Relaxed structures: Sc5InN6

One point defect at a time was put into Sc5InN6: N vacancy (site 1 of 4); N vacancy (site 2 of 4); Sc vacancy (site 3 of 3). The perfect cell has 24 atoms. Its lattice was held, and the atoms relaxed.

A neutral N vacancy (site 1 of 4) in Sc5InN6 (Pmmm), 24-atom cell, relaxed in r2SCAN:
23
Lattice="3.2054 4.5276 0 3.2054 -4.5276 0 -3.2054 0 -9.5858" pbc="T T T"
N 0 -2.264 -7.945
Sc 0 -0.018 -7.946
Sc 3.205 0.018 -7.946
N 0 2.264 -7.864
Sc 1.606 -2.264 -6.395
N -1.603 0 -6.389
N 1.603 0 -6.389
Sc 1.599 2.264 -6.395
N 3.205 -2.264 -4.767
Sc 0 -0.027 -4.784
Sc 3.205 0.027 -4.784
N 3.205 2.264 -4.746
Sc 1.661 -2.264 -3.297
Sc 1.545 2.264 -3.297
N 1.603 0 -3.154
N 4.808 0 -3.154
N 3.205 -2.264 -1.697
Sc 3.205 -0.125 -1.587
Sc 0 0.125 -1.587
N 1.603 0 -0.011
N 4.808 0 -0.011
In 1.674 2.264 -0.014
In 4.737 2.264 -0.014

A neutral N vacancy (site 1 of 4) in Sc5InN6 (Pmmm), 24-atom cell, relaxed in PBEsol:
23
Lattice="3.1871 4.4998 0 3.1871 -4.4998 0 -3.1871 0 -9.5274" pbc="T T T"
N 0 -2.25 -7.889
Sc 0 -0.017 -7.897
Sc 3.187 0.017 -7.897
N 0 2.25 -7.803
Sc 1.596 -2.25 -6.354
Sc 1.591 2.25 -6.354
N -1.594 0 -6.35
N 1.594 0 -6.35
Sc 0 -0.026 -4.756
Sc 3.187 0.026 -4.756
N 3.187 -2.25 -4.737
N 3.187 2.25 -4.716
Sc 1.65 -2.25 -3.277
Sc 1.537 2.25 -3.277
N 1.594 0 -3.134
N 4.781 0 -3.134
N 3.187 -2.25 -1.7
Sc 3.187 -0.124 -1.578
Sc 0 0.124 -1.578
N 1.594 0 -0.011
N 4.781 0 -0.011
In 1.667 2.25 -0.018
In 4.707 2.25 -0.018

A neutral N vacancy (site 2 of 4) in Sc5InN6 (Pmmm), 24-atom cell, relaxed in r2SCAN:
{"group": "Fmmm", "cell": {"a": 6.411, "b": 9.055, "c": 19.172}, "sites": [["In", "8h", 0, 0.2395, 0], ["N", "4b", 0, 0, 0.5], ["N", "8f", 0.25, 0.25, 0.25], ["N", "8i", 0, 0, 0.1653], ["N", "8i", 0, 0, 0.3338], ["N", "16j", 0.25, 0.25, 0.0869], ["Sc", "8d", 0.25, 0, 0.25], ["Sc", "16m", 0, 0.2476, 0.1679], ["Sc", "16n", 0.2388, 0, 0.4126]]}

A neutral N vacancy (site 2 of 4) in Sc5InN6 (Pmmm), 24-atom cell, relaxed in PBEsol:
{"group": "Fmmm", "cell": {"a": 6.374, "b": 9.0, "c": 19.055}, "sites": [["In", "8h", 0, 0.2383, 0], ["N", "4b", 0, 0, 0.5], ["N", "8f", 0.25, 0.25, 0.25], ["N", "8i", 0, 0, 0.1653], ["N", "8i", 0, 0, 0.3337], ["N", "16j", 0.25, 0.25, 0.0873], ["Sc", "8d", 0.25, 0, 0.25], ["Sc", "16m", 0, 0.2476, 0.168], ["Sc", "16n", 0.2388, 0, 0.4125]]}

A neutral Sc vacancy (site 3 of 3) in Sc5InN6 (Pmmm), 24-atom cell, relaxed in r2SCAN:
{"group": "Fmmm", "cell": {"a": 6.411, "b": 9.055, "c": 19.172}, "sites": [["In", "8f", 0.25, 0.25, 0.25], ["N", "8d", 0.25, 0, 0.25], ["N", "8h", 0, 0.2321, 0], ["N", "16m", 0, 0.2472, 0.3374], ["N", "16n", 0.2358, 0, 0.0896], ["Sc", "4a", 0, 0, 0], ["Sc", "8i", 0, 0, 0.1677], ["Sc", "8i", 0, 0, 0.3401], ["Sc", "16j", 0.25, 0.25, 0.0804]]}

A neutral Sc vacancy (site 3 of 3) in Sc5InN6 (Pmmm), 24-atom cell, relaxed in PBEsol:
{"group": "Fmmm", "cell": {"a": 6.374, "b": 9.0, "c": 19.055}, "sites": [["In", "8f", 0.25, 0.25, 0.25], ["N", "8d", 0.25, 0, 0.25], ["N", "8h", 0, 0.2323, 0], ["N", "16m", 0, 0.2471, 0.338], ["N", "16n", 0.2358, 0, 0.0895], ["Sc", "4a", 0, 0, 0], ["Sc", "8i", 0, 0, 0.1676], ["Sc", "8i", 0, 0, 0.3401], ["Sc", "16j", 0.25, 0.25, 0.0804]]}
